Relaxed structures: Ge2SbGaTe5

Biaxial strain was applied to Ge2SbGaTe5 in the (0001) plane. Positive strain is tensile. Indices refer to the conventional cell of the ordered crystal (P3m1). The atoms and the rest of the lattice relaxed, so that the only stress is the imposed one.

Ge2SbGaTe5 (P3m1), -2% biaxial strain in the (0001) plane, relaxed in rev-vdW-DF2 (Quantum ESPRESSO):
{"group": "P3m1", "cell": {"a": 4.11, "c": 17.075}, "sites": [["Ga", "1a", 0, 0, 0.6763], ["Ge", "1b", "1/3", "2/3", 0.8891], ["Ge", "1c", "2/3", "1/3", 0.0981], ["Sb", "1a", 0, 0, 0.3239], ["Te", "1a", 0, 0, 0.9959], ["Te", "1b", "1/3", "2/3", 0.201], ["Te", "1b", "1/3", "2/3", 0.594], ["Te", "1c", "2/3", "1/3", 0.4302], ["Te", "1c", "2/3", "1/3", 0.7914]]}

Ge2SbGaTe5 (P3m1), +1% biaxial strain in the (0001) plane, relaxed in rev-vdW-DF2 (Quantum ESPRESSO):
{"group": "P3m1", "cell": {"a": 4.236, "c": 16.524}, "sites": [["Ga", "1a", 0, 0, 0.675], ["Ge", "1b", "1/3", "2/3", 0.8893], ["Ge", "1c", "2/3", "1/3", 0.0991], ["Sb", "1a", 0, 0, 0.3258], ["Te", "1a", 0, 0, 0.9951], ["Te", "1b", "1/3", "2/3", 0.2011], ["Te", "1b", "1/3", "2/3", 0.5925], ["Te", "1c", "2/3", "1/3", 0.432], ["Te", "1c", "2/3", "1/3", 0.7902]]}

Ge2SbGaTe5 (P3m1), +2% biaxial strain in the (0001) plane, relaxed in rev-vdW-DF2 (Quantum ESPRESSO):
{"group": "P3m1", "cell": {"a": 4.278, "c": 16.304}, "sites": [["Ga", "1a", 0, 0, 0.6747], ["Ge", "1b", "1/3", "2/3", 0.8891], ["Ge", "1c", "2/3", "1/3", 0.0992], ["Sb", "1a", 0, 0, 0.3267], ["Te", "1a", 0, 0, 0.9947], ["Te", "1b", "1/3", "2/3", 0.201], ["Te", "1b", "1/3", "2/3", 0.5919], ["Te", "1c", "2/3", "1/3", 0.433], ["Te", "1c", "2/3", "1/3", 0.7897]]}

Ge2SbGaTe5 (P3m1), +2% biaxial strain in the (0001) plane, other dimensions held, relaxed in rev-vdW-DF2 (Quantum ESPRESSO):
{"group": "P3m1", "cell": {"a": 4.278, "c": 16.711}, "sites": [["Ga", "1a", 0, 0, 0.6762], ["Ge", "1b", "1/3", "2/3", 0.8901], ["Ge", "1c", "2/3", "1/3", 0.0981], ["Sb", "1a", 0, 0, 0.3231], ["Te", "1a", 0, 0, 0.9961], ["Te", "1b", "1/3", "2/3", 0.2002], ["Te", "1b", "1/3", "2/3", 0.5959], ["Te", "1c", "2/3", "1/3", 0.4275], ["Te", "1c", "2/3", "1/3", 0.7929]]}
